Relaxed structures: PbSn5Se6

One point defect at a time was put into PbSn5Se6: Sn vacancy (site 3 of 3); F interstitial; Ar interstitial. The perfect cell has 36 atoms. Its lattice was held, and the atoms relaxed.

PbSn5Se6 (C2/m), relaxed in LDA (CP2K):
{"group": "C2/m", "cell": {"a": 7.245, "b": 12.544, "c": 7.248, "beta": 109.5}, "sites": [["Pb", "2a", 0, 0, 0], ["Se", "4i", 0.2462, 0.5, 0.251], ["Se", "8j", 0.247, 0.3312, 0.7474], ["Sn", "2d", 0, 0.5, 0.5], ["Sn", "4g", 0, 0.333, 0], ["Sn", "4h", 0, 0.1655, 0.5]]}

A neutral Sn vacancy (site 3 of 3) in PbSn5Se6 (C2/m), 36-atom cell, relaxed in r2SCAN (our DFT code) (doubtful: the cells may differ in a second way, such as a distortion that only some of them made, so their differences needn't come from the stated change):
35
Lattice="-1.2337 -6.406 -6.9782 -1.2337 6.406 -6.9782 9.8681 0 -6.9791" pbc="T T T"
Sn 6.298 -2.148 -17.435
Se 0.128 -0.099 -15.663
Se 7.454 -0.072 -15.701
Se 7.381 4.202 -15.728
Sn 4.934 -4.263 -13.957
Sn 1.243 -2.066 -13.972
Pb 4.934 0.009 -13.957
Sn 8.625 -2.066 -13.942
Sn 8.617 2.217 -13.859
Se 6.249 -2.235 -12.234
Se 2.413 -0.072 -12.213
Se 6.216 2.117 -12.221
Se 2.487 4.202 -12.186
Se 2.619 -4.294 -12.104
Se -1.201 2.112 -12.112
Sn 3.713 -6.294 -10.494
Sn 7.457 -4.217 -10.518
Sn 3.57 -2.148 -10.479
Sn 0 0.015 -10.467
Sn 7.388 0.112 -10.441
Sn 3.644 2.189 -10.417
Se 1.2 2.112 -8.823
Se 8.482 2.112 -8.832
Se 4.886 -4.289 -8.715
Se 1.337 -2.165 -8.698
Se 4.988 -0.021 -8.672
Se 4.852 4.171 -8.702
Sn 2.484 -4.189 -7.077
Pb -1.173 -6.37 -6.998
Sn 6.168 -2.028 -6.979
Pb 2.406 0.036 -6.958
Se -0.128 -0.099 -5.272
Se 7.347 -0.021 -5.286
Se -0.104 4.241 -5.258
Sn 1.233 -2.022 -3.489

A neutral Sn vacancy (site 3 of 3) in PbSn5Se6 (C2/m), 36-atom cell, relaxed in PBEsol (our DFT code):
35
Lattice="-1.2173 -6.3336 -6.8964 -1.2173 6.3336 -6.8964 9.7555 0 -6.9005" pbc="T T T"
Sn 6.168 -2.135 -17.231
Se 0.142 -0.076 -15.468
Se 7.371 0.012 -15.524
Sn 4.881 -4.205 -13.795
Pb 4.881 -0.024 -13.795
Se 2.39 0.012 -12.067
Se 6.115 2.147 -12.065
Se 2.558 -4.212 -11.998
Se 6.142 -2.148 -12.048
Se -1.168 2.149 -12.019
Se 2.468 4.183 -12.039
Sn 3.642 -6.277 -10.379
Sn 7.329 -4.235 -10.372
Sn 3.593 -2.135 -10.36
Sn 0.003 -0.085 -10.345
Sn 7.337 0.057 -10.315
Sn 3.649 2.099 -10.322
Se 8.511 -2.15 -8.656
Se 1.174 2.149 -8.671
Se 8.421 2.122 -8.697
Se 4.863 -4.187 -8.629
Se 1.254 -2.106 -8.608
Se 4.914 -0.001 -8.607
Se 4.837 4.186 -8.646
Sn 2.417 -4.211 -6.954
Pb -1.173 -6.318 -6.926
Sn -1.198 -2.112 -6.906
Sn 6.098 -2.073 -6.899
Pb 2.396 0.016 -6.868
Sn 2.421 4.222 -6.888
Sn -1.194 2.123 -6.84
Se -0.136 -0.076 -5.223
Se 7.281 -0.001 -5.192
Se -0.031 4.227 -5.186
Sn 1.22 -2.035 -3.449

A neutral F interstitial in PbSn5Se6 (C2/m), 36-atom cell, relaxed in r2SCAN (our DFT code) (doubtful: the cells may differ in a second way, such as a distortion that only some of them made, so their differences needn't come from the stated change):
37
Lattice="-1.2337 -6.406 -6.9782 -1.2337 6.406 -6.9782 9.8681 0 -6.9791" pbc="T T T"
F 7.462 0 -18.349
Se 7.388 -4.243 -15.656
Se 7.388 4.243 -15.656
Se 0.062 0 -15.52
Se 7.482 0 -15.441
Sn 8.57 -2.121 -13.941
Pb 4.835 0 -13.935
Sn 8.57 2.121 -13.941
Se 6.27 -2.164 -12.157
Se 6.27 2.164 -12.157
Se 2.508 -4.29 -12.112
Se 2.481 0 -12.093
Se 2.508 4.29 -12.112
Sn -0.358 0 -10.605
Sn 7.298 -4.37 -10.547
Sn 3.584 -2.111 -10.494
Sn 7.4 0 -10.501
Sn 3.584 2.111 -10.494
Sn 7.298 4.37 -10.547
Se 5.027 -4.231 -8.763
Se 5.027 4.231 -8.763
Se 1.298 -2.21 -8.712
Se 5.031 0 -8.698
Se 1.298 2.21 -8.712
Sn 6.171 -2.162 -7.112
Pb 2.433 0 -7.051
Sn 6.171 2.162 -7.112
Sn 2.437 -4.241 -7.025
Pb 9.81 0 -7
Sn 2.437 4.241 -7.025
Se 0.246 -4.041 -5.245
Se 0.017 0 -5.179
Se 7.16 0 -5.218
Se 0.246 4.041 -5.245
Sn 4.879 0 -3.556
Sn 1.276 -2.097 -3.548
Sn 1.276 2.097 -3.548

A neutral F interstitial in PbSn5Se6 (C2/m), 36-atom cell, relaxed in PBEsol (our DFT code):
37
Lattice="-1.2173 -6.3336 -6.8964 -1.2173 6.3336 -6.8964 9.7555 0 -6.9005" pbc="T T T"
Pb 7.306 0 -20.656
F 7.314 0 -18.116
Sn 6.148 -1.987 -17.293
Sn 6.148 1.987 -17.293
Se 7.303 -4.193 -15.537
Se 7.303 4.193 -15.537
Se 0.059 0 -15.44
Se 7.373 0 -15.298
Sn 8.538 -2.105 -13.772
Sn 8.538 2.105 -13.772
Pb 4.835 0 -13.748
Se 2.469 -4.204 -12.044
Se 6.134 -2.153 -12.032
Se 2.382 0 -12.014
Se 6.134 2.153 -12.032
Se 2.469 4.204 -12.044
Sn 3.638 -2.095 -10.357
Sn -0.159 0 -10.415
Sn 3.638 2.095 -10.357
Sn 7.319 0 -10.34
Se 4.881 -4.205 -8.686
Se 4.881 4.205 -8.686
Se 1.203 -2.14 -8.643
Se 4.919 0 -8.641
Se 1.203 2.14 -8.643
Sn 2.466 -4.192 -6.925
Sn 6.079 -2.146 -6.938
Pb 2.424 0 -6.92
Sn 6.079 2.146 -6.938
Sn 2.466 4.192 -6.925
Se 7.061 0 -5.268
Se 0.16 -4.011 -5.184
Se 0.16 4.011 -5.184
Se -0.034 0 -5.146
Sn 4.856 0 -3.464
Sn 1.248 -2.071 -3.434
Sn 1.248 2.071 -3.434

A neutral F interstitial in PbSn5Se6 (C2/m), 36-atom cell, relaxed in LDA (CP2K):
37
Lattice="-1.2058 -6.2719 -6.8317 -1.2058 6.2719 -6.8317 9.6617 0 -6.8355" pbc="T T T"
Pb 7.233 0 -20.477
F 7.237 0 -17.946
Sn 6.084 -1.971 -17.144
Sn 6.084 1.971 -17.144
Se 7.237 -4.157 -15.371
Se 7.237 4.157 -15.371
Se 0.047 0 -15.285
Se 7.297 0 -15.152
Pb 4.796 0 -13.63
Se 2.439 -4.169 -11.924
Se 6.069 -2.123 -11.915
Se 2.375 0 -11.899
Se 6.069 2.123 -11.915
Se 2.439 4.169 -11.924
Sn 3.606 -2.078 -10.269
Sn -0.142 0 -10.324
Sn 7.249 0 -10.254
Sn 3.606 2.078 -10.269
Se 4.832 -4.168 -8.582
Se 4.832 4.168 -8.582
Se 1.196 -2.113 -8.545
Se 4.865 0 -8.549
Se 1.196 2.113 -8.545
Sn 2.438 -4.155 -6.871
Sn 6.022 -2.123 -6.884
Pb 2.402 0 -6.867
Sn 6.022 2.123 -6.884
Sn 2.438 4.155 -6.871
Sn -1.203 -2.084 -6.818
Sn -1.203 2.084 -6.818
Se 7.001 0 -5.2
Se 0.147 -3.98 -5.123
Se -0.02 0 -5.086
Se 0.147 3.98 -5.123
Sn 1.236 -2.054 -3.42
Sn 4.804 0 -3.445
Sn 1.236 2.054 -3.42

A neutral Ar interstitial in PbSn5Se6 (C2/m), 36-atom cell, relaxed in r2SCAN (our DFT code) (doubtful: the cells may differ in a second way, such as a distortion that only some of them made, so their differences needn't come from the stated change):
37
Lattice="-1.2337 -6.406 -6.9782 -1.2337 6.406 -6.9782 9.8681 0 -6.9791" pbc="T T T"
Pb 7.402 -0.021 -20.879
Sn 6.233 -2.098 -17.381
Sn 6.134 1.988 -17.424
Se 7.175 -0.096 -15.758
Se 3.614 2.165 -15.531
Sn 8.552 -2.211 -13.998
Sn 8.603 2.105 -14.002
Sn 5.007 -4.286 -13.866
Pb 4.951 -0.024 -13.895
Sn 4.925 4.145 -13.851
Se 2.601 -0.329 -12.192
Se 6.13 6.388 -12.178
Se 6.122 -2.21 -12.117
Se 6.067 2.098 -12.081
Sn 1.491 2.13 -11.423
Sn 3.694 -2.167 -10.516
Sn 3.732 6.378 -10.501
Ar -0.097 -0.278 -10.424
Sn 7.383 -0.085 -10.446
Sn 4.15 2.043 -10.197
Se 8.636 -2.126 -8.774
Se 1.212 6.324 -8.79
Se 4.982 -0.033 -8.67
Se 8.526 2.093 -8.669
Se 4.809 4.145 -8.66
Se 1.214 -2.449 -8.572
Se 1.075 2.212 -8.451
Sn 2.42 -4.449 -7.39
Pb 2.371 -0.018 -7.042
Sn 2.415 4.189 -6.927
Se 3.938 -1.887 -5.309
Se -0.244 3.984 -5.297
Se -0.345 -4.137 -5.203
Se -0.103 -0.041 -5.203
Se 3.615 2.074 -5.153
Sn 1.195 2.113 -3.563
Sn 0.893 -2.007 -3.486

A neutral Ar interstitial in PbSn5Se6 (C2/m), 36-atom cell, relaxed in PBEsol (our DFT code):
37
Lattice="-1.2173 -6.3336 -6.8964 -1.2173 6.3336 -6.8964 9.7555 0 -6.9005" pbc="T T T"
Pb 7.306 -0.016 -20.646
Sn 6.125 -2.084 -17.179
Sn 6.089 2.003 -17.235
Se 7.069 -0.084 -15.498
Se 3.649 2.115 -15.438
Sn 8.49 2.075 -13.874
Sn 8.427 -2.133 -13.85
Sn 4.891 -4.232 -13.709
Pb 4.858 -0.023 -13.699
Sn 4.898 4.157 -13.707
Se 6.094 -2.212 -12.004
Se 2.524 -0.308 -11.986
Se 6.069 2.084 -11.958
Se 6.058 6.282 -12.046
Sn 1.269 2.082 -11.241
Sn 3.695 6.304 -10.352
Sn 3.65 -2.164 -10.337
Sn 7.276 -0.04 -10.33
Ar -0.168 -0.31 -10.24
Sn 4.035 2.02 -10.132
Se 8.502 -2.154 -8.677
Se 1.215 6.239 -8.669
Se 4.938 -0.079 -8.562
Se 8.467 2.059 -8.631
Se 4.815 4.112 -8.569
Se 1.252 -2.402 -8.531
Se 1.141 2.171 -8.375
Sn 2.464 -4.362 -7.291
Pb 2.381 -0.035 -6.922
Sn 2.396 4.157 -6.81
Se -0.189 3.946 -5.267
Se -0.297 -4.122 -5.209
Se 3.868 -1.945 -5.213
Se -0.112 -0.035 -5.179
Se 3.636 2.038 -5.11
Sn 1.142 2.102 -3.502
Sn 0.926 -1.869 -3.404
